Relaxed structures: PbSe

Hydrostatic pressure was applied to PbSe. The atoms and the lattice relaxed at each pressure.

PbSe (Fm-3m), at 2 GPa, relaxed in HSE06 (our DFT code):
{"group": "Fm-3m", "cell": {"a": 6.097}, "sites": [["Pb", "4a", 0, 0, 0], ["Se", "4b", 0, 0, 0.5]]}

PbSe (Fm-3m), at 2 GPa, relaxed in rVV10 (VASP):
{"group": "Fm-3m", "cell": {"a": 6.172}, "sites": [["Pb", "4b", 0, 0, 0.5], ["Se", "4a", 0, 0, 0]]}

PbSe (Fm-3m), at 4 GPa, relaxed in HSE06 (our DFT code):
{"group": "Fm-3m", "cell": {"a": 6.033}, "sites": [["Pb", "4b", 0, 0, 0.5], ["Se", "4a", 0, 0, 0]]}

PbSe (Fm-3m), at 4 GPa, relaxed in rVV10 (VASP):
{"group": "Fm-3m", "cell": {"a": 6.106}, "sites": [["Pb", "4b", 0, 0, 0.5], ["Se", "4a", 0, 0, 0]]}

PbSe (Fm-3m), at 6 GPa, relaxed in HSE06 (our DFT code):
{"group": "Fm-3m", "cell": {"a": 5.978}, "sites": [["Pb", "4b", 0, 0, 0.5], ["Se", "4a", 0, 0, 0]]}

PbSe (Fm-3m), at 6 GPa, relaxed in rVV10 (VASP):
{"group": "Fm-3m", "cell": {"a": 6.049}, "sites": [["Pb", "4a", 0, 0, 0], ["Se", "4b", 0, 0, 0.5]]}
